Relaxed structures: Y4HfN5

In Y4HfN5, one N atom in 15 (next to 2 Hf and 4 Y) was replaced by B, P or S. All runs used one cell of 30 atoms, in which the atoms and the lattice relaxed.

Y4HfN5 (I4/m), relaxed in r2SCAN+rVV10 (our DFT code):
{"group": "I4/m", "cell": {"a": 7.58, "c": 4.799}, "sites": [["Hf", "2b", 0, 0, 0.5], ["N", "2a", 0, 0, 0], ["N", "8h", 0.0944, 0.2841, 0.5], ["Y", "8h", 0.1002, 0.2993, 0]]}

Y4HfN5 (I4/m), relaxed in HSE06 (our DFT code):
{"group": "I4/m", "cell": {"a": 7.577, "c": 4.798}, "sites": [["Hf", "2a", 0, 0, 0], ["N", "2b", 0, 0, 0.5], ["N", "8h", 0.0944, 0.7157, 0], ["Y", "8h", 0.1004, 0.7007, 0.5]]}

B substituting for N (next to 2 Hf and 4 Y) in Y4HfN5 (I4/m), 1 in 15, relaxed in r2SCAN (our DFT code):
{"group": "I4/m", "cell": {"a": 7.644, "c": 14.553}, "sites": [["B", "2b", 0, 0, 0.5], ["Hf", "2a", 0, 0, 0], ["Hf", "4e", 0, 0, 0.3377], ["N", "4e", 0, 0, 0.16], ["N", "8h", 0.0927, 0.2824, 0], ["N", "16i", 0.0951, 0.2875, 0.3318], ["Y", "8h", 0.1028, 0.305, 0.5], ["Y", "16i", 0.1016, 0.2982, 0.1668]]}

B substituting for N (next to 2 Hf and 4 Y) in Y4HfN5 (I4/m), 1 in 15, relaxed in PBEsol (our DFT code):
{"group": "I4/m", "cell": {"a": 7.58, "c": 14.424}, "sites": [["B", "2b", 0, 0, 0.5], ["Hf", "2a", 0, 0, 0], ["Hf", "4e", 0, 0, 0.3347], ["N", "4e", 0, 0, 0.1618], ["N", "8h", 0.093, 0.2835, 0], ["N", "16i", 0.0954, 0.2879, 0.3319], ["Y", "8h", 0.1026, 0.3055, 0.5], ["Y", "16i", 0.1013, 0.2988, 0.1669]]}

B substituting for N (next to 2 Hf and 4 Y) in Y4HfN5 (I4/m), 1 in 15, relaxed in BEEF-vdW (VASP):
{"group": "I4/m", "cell": {"a": 7.666, "c": 14.602}, "sites": [["B", "2b", 0, 0, 0.5], ["Hf", "2a", 0, 0, 0], ["Hf", "4e", 0, 0, 0.3374], ["N", "4e", 0, 0, 0.1601], ["N", "8h", 0.0928, 0.2829, 0], ["N", "16i", 0.0952, 0.2876, 0.3318], ["Y", "8h", 0.1026, 0.3047, 0.5], ["Y", "16i", 0.1016, 0.2983, 0.1668]]}

B substituting for N (next to 2 Hf and 4 Y) in Y4HfN5 (I4/m), 1 in 15, relaxed in r2SCAN+rVV10 (our DFT code):
{"group": "I4/m", "cell": {"a": 7.626, "c": 14.513}, "sites": [["B", "2b", 0, 0, 0.5], ["Hf", "2a", 0, 0, 0], ["Hf", "4e", 0, 0, 0.3372], ["N", "4e", 0, 0, 0.1604], ["N", "8h", 0.0928, 0.2824, 0], ["N", "16i", 0.0951, 0.2877, 0.3318], ["Y", "8h", 0.1025, 0.305, 0.5], ["Y", "16i", 0.1014, 0.2983, 0.1668]]}

B substituting for N (next to 2 Hf and 4 Y) in Y4HfN5 (I4/m), 1 in 15, relaxed in HSE06 (our DFT code):
{"group": "I4/m", "cell": {"a": 7.627, "c": 14.514}, "sites": [["B", "2b", 0, 0, 0.5], ["Hf", "2a", 0, 0, 0], ["Hf", "4e", 0, 0, 0.3376], ["N", "4e", 0, 0, 0.1604], ["N", "8h", 0.0925, 0.2824, 0], ["N", "16i", 0.0953, 0.2881, 0.3317], ["Y", "8h", 0.103, 0.3047, 0.5], ["Y", "16i", 0.1016, 0.2983, 0.1668]]}

P substituting for N (next to 2 Hf and 4 Y) in Y4HfN5 (I4/m), 1 in 15, relaxed in r2SCAN (our DFT code):
{"group": "I4/m", "cell": {"a": 7.698, "c": 14.569}, "sites": [["Hf", "2a", 0, 0, 0], ["Hf", "4e", 0, 0, 0.3236], ["N", "4e", 0, 0, 0.1675], ["N", "8h", 0.0958, 0.2779, 0], ["N", "16i", 0.0952, 0.2867, 0.331], ["P", "2b", 0, 0, 0.5], ["Y", "8h", 0.1089, 0.3156, 0.5], ["Y", "16i", 0.1044, 0.3007, 0.1671]]}

P substituting for N (next to 2 Hf and 4 Y) in Y4HfN5 (I4/m), 1 in 15, relaxed in PBEsol (our DFT code):
{"group": "I4/m", "cell": {"a": 7.636, "c": 14.454}, "sites": [["Hf", "2a", 0, 0, 0], ["Hf", "4e", 0, 0, 0.3235], ["N", "4e", 0, 0, 0.1669], ["N", "8h", 0.0967, 0.2791, 0], ["N", "16i", 0.0955, 0.2873, 0.3312], ["P", "2b", 0, 0, 0.5], ["Y", "8h", 0.1081, 0.3158, 0.5], ["Y", "16i", 0.1039, 0.3007, 0.167]]}

P substituting for N (next to 2 Hf and 4 Y) in Y4HfN5 (I4/m), 1 in 15, relaxed in BEEF-vdW (VASP):
{"group": "I4/m", "cell": {"a": 7.722, "c": 14.618}, "sites": [["Hf", "2a", 0, 0, 0], ["Hf", "4e", 0, 0, 0.3235], ["N", "4e", 0, 0, 0.1675], ["N", "8h", 0.0961, 0.2782, 0], ["N", "16i", 0.0953, 0.2868, 0.3311], ["P", "2b", 0, 0, 0.5], ["Y", "8h", 0.1088, 0.3154, 0.5], ["Y", "16i", 0.1043, 0.3008, 0.1671]]}

P substituting for N (next to 2 Hf and 4 Y) in Y4HfN5 (I4/m), 1 in 15, relaxed in r2SCAN+rVV10 (our DFT code):
{"group": "I4/m", "cell": {"a": 7.679, "c": 14.533}, "sites": [["Hf", "2a", 0, 0, 0], ["Hf", "4e", 0, 0, 0.3236], ["N", "4e", 0, 0, 0.1673], ["N", "8h", 0.0961, 0.2782, 0], ["N", "16i", 0.0952, 0.2869, 0.3311], ["P", "2b", 0, 0, 0.5], ["Y", "8h", 0.1085, 0.3157, 0.5], ["Y", "16i", 0.1041, 0.3007, 0.167]]}

P substituting for N (next to 2 Hf and 4 Y) in Y4HfN5 (I4/m), 1 in 15, relaxed in HSE06 (our DFT code):
{"group": "I4/m", "cell": {"a": 7.677, "c": 14.532}, "sites": [["Hf", "2a", 0, 0, 0], ["Hf", "4e", 0, 0, 0.3234], ["N", "4e", 0, 0, 0.1674], ["N", "8h", 0.0959, 0.2785, 0], ["N", "16i", 0.0953, 0.287, 0.331], ["P", "2b", 0, 0, 0.5], ["Y", "8h", 0.109, 0.3156, 0.5], ["Y", "16i", 0.1044, 0.3009, 0.1671]]}

S substituting for N (next to 2 Hf and 4 Y) in Y4HfN5 (I4/m), 1 in 15, relaxed in r2SCAN (our DFT code):
{"group": "I4/m", "cell": {"a": 7.681, "c": 14.561}, "sites": [["Hf", "2a", 0, 0, 0], ["Hf", "4e", 0, 0, 0.3188], ["N", "4e", 0, 0, 0.1687], ["N", "8h", 0.0967, 0.2798, 0], ["N", "16i", 0.0945, 0.2838, 0.3318], ["S", "2b", 0, 0, 0.5], ["Y", "8h", 0.1089, 0.3169, 0.5], ["Y", "16i", 0.1052, 0.3019, 0.1667]]}

S substituting for N (next to 2 Hf and 4 Y) in Y4HfN5 (I4/m), 1 in 15, relaxed in PBEsol (our DFT code):
{"group": "I4/m", "cell": {"a": 7.62, "c": 14.443}, "sites": [["Hf", "2a", 0, 0, 0], ["Hf", "4e", 0, 0, 0.3194], ["N", "4e", 0, 0, 0.168], ["N", "8h", 0.0974, 0.2808, 0], ["N", "16i", 0.0948, 0.2846, 0.332], ["S", "2b", 0, 0, 0.5], ["Y", "8h", 0.1081, 0.3166, 0.5], ["Y", "16i", 0.1046, 0.3017, 0.1667]]}

S substituting for N (next to 2 Hf and 4 Y) in Y4HfN5 (I4/m), 1 in 15, relaxed in BEEF-vdW (VASP):
{"group": "I4/m", "cell": {"a": 7.707, "c": 14.614}, "sites": [["Hf", "2a", 0, 0, 0], ["Hf", "4e", 0, 0, 0.3184], ["N", "4e", 0, 0, 0.1687], ["N", "8h", 0.0969, 0.28, 0], ["N", "16i", 0.0946, 0.2838, 0.3319], ["S", "2b", 0, 0, 0.5], ["Y", "8h", 0.109, 0.317, 0.5], ["Y", "16i", 0.1053, 0.302, 0.1667]]}

S substituting for N (next to 2 Hf and 4 Y) in Y4HfN5 (I4/m), 1 in 15, relaxed in r2SCAN+rVV10 (our DFT code):
{"group": "I4/m", "cell": {"a": 7.661, "c": 14.524}, "sites": [["Hf", "2a", 0, 0, 0], ["Hf", "4e", 0, 0, 0.3191], ["N", "4e", 0, 0, 0.1684], ["N", "8h", 0.0969, 0.2801, 0], ["N", "16i", 0.0946, 0.2841, 0.3319], ["S", "2b", 0, 0, 0.5], ["Y", "8h", 0.1085, 0.3169, 0.5], ["Y", "16i", 0.1048, 0.3018, 0.1667]]}

S substituting for N (next to 2 Hf and 4 Y) in Y4HfN5 (I4/m), 1 in 15, relaxed in HSE06 (our DFT code):
{"group": "I4/m", "cell": {"a": 7.658, "c": 14.525}, "sites": [["Hf", "2a", 0, 0, 0], ["Hf", "4e", 0, 0, 0.3188], ["N", "4e", 0, 0, 0.1685], ["N", "8h", 0.0968, 0.2806, 0], ["N", "16i", 0.0947, 0.284, 0.3319], ["S", "2b", 0, 0, 0.5], ["Y", "8h", 0.1088, 0.317, 0.5], ["Y", "16i", 0.1052, 0.3019, 0.1666]]}
